Relaxed structures: Ba3Ti2SnO9

In Ba3Ti2SnO9 at 4 GPa, every Ti atom was replaced by Zr, Nb or Hf. Each began in the structure of Ba3Ti2SnO9, and the atoms and the lattice relaxed at 4 GPa within its symmetry.

Ba3Ti2SnO9 (P4/mmm), at 4 GPa, relaxed in r2SCAN (VASP):
{"group": "P4/mmm", "cell": {"a": 4.02, "c": 12.022}, "sites": [["Ba", "1c", 0.5, 0.5, 0], ["Ba", "2h", 0.5, 0.5, 0.327], ["O", "1a", 0, 0, 0], ["O", "2e", 0, 0.5, 0.5], ["O", "2g", 0, 0, 0.326], ["O", "4i", 0, 0.5, 0.1637], ["Sn", "1b", 0, 0, 0.5], ["Ti", "2g", 0, 0, 0.1639]]}

Ba3Zr2SnO9 (P4/mmm), at 4 GPa, relaxed in r2SCAN (VASP):
{"group": "P4/mmm", "cell": {"a": 4.158, "c": 12.409}, "sites": [["Ba", "1c", 0.5, 0.5, 0], ["Ba", "2h", 0.5, 0.5, 0.3365], ["O", "1a", 0, 0, 0], ["O", "2e", 0, 0.5, 0.5], ["O", "2g", 0, 0, 0.3363], ["O", "4i", 0, 0.5, 0.1674], ["Sn", "1b", 0, 0, 0.5], ["Zr", "2g", 0, 0, 0.168]]}

Ba3Zr2SnO9 (P4/mmm), at 4 GPa, relaxed in PBE (VASP):
{"group": "P4/mmm", "cell": {"a": 4.184, "c": 12.477}, "sites": [["Ba", "1c", 0.5, 0.5, 0], ["Ba", "2h", 0.5, 0.5, 0.3362], ["O", "1a", 0, 0, 0], ["O", "2e", 0, 0.5, 0.5], ["O", "2g", 0, 0, 0.3355], ["O", "4i", 0, 0.5, 0.167], ["Sn", "1b", 0, 0, 0.5], ["Zr", "2g", 0, 0, 0.1676]]}

Ba3Nb2SnO9 (P4/mmm), at 4 GPa, relaxed in r2SCAN (VASP):
{"group": "P4/mmm", "cell": {"a": 4.074, "c": 12.301}, "sites": [["Ba", "1c", 0.5, 0.5, 0], ["Ba", "2h", 0.5, 0.5, 0.3329], ["Nb", "2g", 0, 0, 0.1636], ["O", "1a", 0, 0, 0], ["O", "2e", 0, 0.5, 0.5], ["O", "2g", 0, 0, 0.3327], ["O", "4i", 0, 0.5, 0.165], ["Sn", "1b", 0, 0, 0.5]]}

Ba3Nb2SnO9 (P4/mmm), at 4 GPa, relaxed in PBE (VASP):
{"group": "P4/mmm", "cell": {"a": 4.1, "c": 12.404}, "sites": [["Ba", "1c", 0.5, 0.5, 0], ["Ba", "2h", 0.5, 0.5, 0.3327], ["Nb", "2g", 0, 0, 0.1632], ["O", "1a", 0, 0, 0], ["O", "2e", 0, 0.5, 0.5], ["O", "2g", 0, 0, 0.3297], ["O", "4i", 0, 0.5, 0.164], ["Sn", "1b", 0, 0, 0.5]]}

Ba3Hf2SnO9 (P4/mmm), at 4 GPa, relaxed in r2SCAN (VASP):
{"group": "P4/mmm", "cell": {"a": 4.129, "c": 12.335}, "sites": [["Ba", "1c", 0.5, 0.5, 0], ["Ba", "2h", 0.5, 0.5, 0.3351], ["Hf", "2g", 0, 0, 0.1672], ["O", "1a", 0, 0, 0], ["O", "2e", 0, 0.5, 0.5], ["O", "2g", 0, 0, 0.3345], ["O", "4i", 0, 0.5, 0.1669], ["Sn", "1b", 0, 0, 0.5]]}

Ba3Hf2SnO9 (P4/mmm), at 4 GPa, relaxed in PBE (VASP):
{"group": "P4/mmm", "cell": {"a": 4.16, "c": 12.419}, "sites": [["Ba", "1c", 0.5, 0.5, 0], ["Ba", "2h", 0.5, 0.5, 0.3351], ["Hf", "2g", 0, 0, 0.167], ["O", "1a", 0, 0, 0], ["O", "2e", 0, 0.5, 0.5], ["O", "2g", 0, 0, 0.334], ["O", "4i", 0, 0.5, 0.1666], ["Sn", "1b", 0, 0, 0.5]]}
